Relaxed structures: Ta3Sb

In Ta3Sb, one Sb atom in 8 was replaced by Si, Ge or Sn. All runs used one cell of 32 atoms, in which the atoms and the lattice relaxed.

Ta3Sb (Pm-3n), relaxed in PBE (VASP):
{"group": "Pm-3n", "cell": {"a": 5.3}, "sites": [["Sb", "2a", 0, 0, 0], ["Ta", "6d", 0, 0.25, 0.5]]}

Si substituting for Sb in Ta3Sb (Pm-3n), 1 in 8, relaxed in PBE (VASP):
{"group": "Im-3", "cell": {"a": 10.559}, "sites": [["Sb", "6b", 0, 0, 0.5], ["Sb", "8c", 0.25, 0.25, 0.25], ["Si", "2a", 0, 0, 0], ["Ta", "24g", 0, 0.1238, 0.2436], ["Ta", "24g", 0, 0.3747, 0.25]]}

Ge substituting for Sb in Ta3Sb (Pm-3n), 1 in 8, relaxed in PBE (VASP):
{"group": "Im-3", "cell": {"a": 10.57}, "sites": [["Ge", "2a", 0, 0, 0], ["Sb", "6b", 0, 0, 0.5], ["Sb", "8c", 0.25, 0.25, 0.25], ["Ta", "24g", 0, 0.1242, 0.2458], ["Ta", "24g", 0, 0.3747, 0.2501]]}

Sn substituting for Sb in Ta3Sb (Pm-3n), 1 in 8, relaxed in PBE (VASP):
{"group": "Im-3", "cell": {"a": 10.604}, "sites": [["Sb", "6b", 0, 0, 0.5], ["Sb", "8c", 0.25, 0.25, 0.25], ["Sn", "2a", 0, 0, 0], ["Ta", "24g", 0, 0.1249, 0.2505], ["Ta", "24g", 0, 0.3748, 0.2499]]}

Sn substituting for Sb in Ta3Sb (Pm-3n), 1 in 8, relaxed in r2SCAN (VASP):
{"group": "Im-3", "cell": {"a": 10.557}, "sites": [["Sb", "6b", 0, 0, 0.5], ["Sb", "8c", 0.25, 0.25, 0.25], ["Sn", "2a", 0, 0, 0], ["Ta", "24g", 0, 0.125, 0.2505], ["Ta", "24g", 0, 0.3747, 0.2499]]}
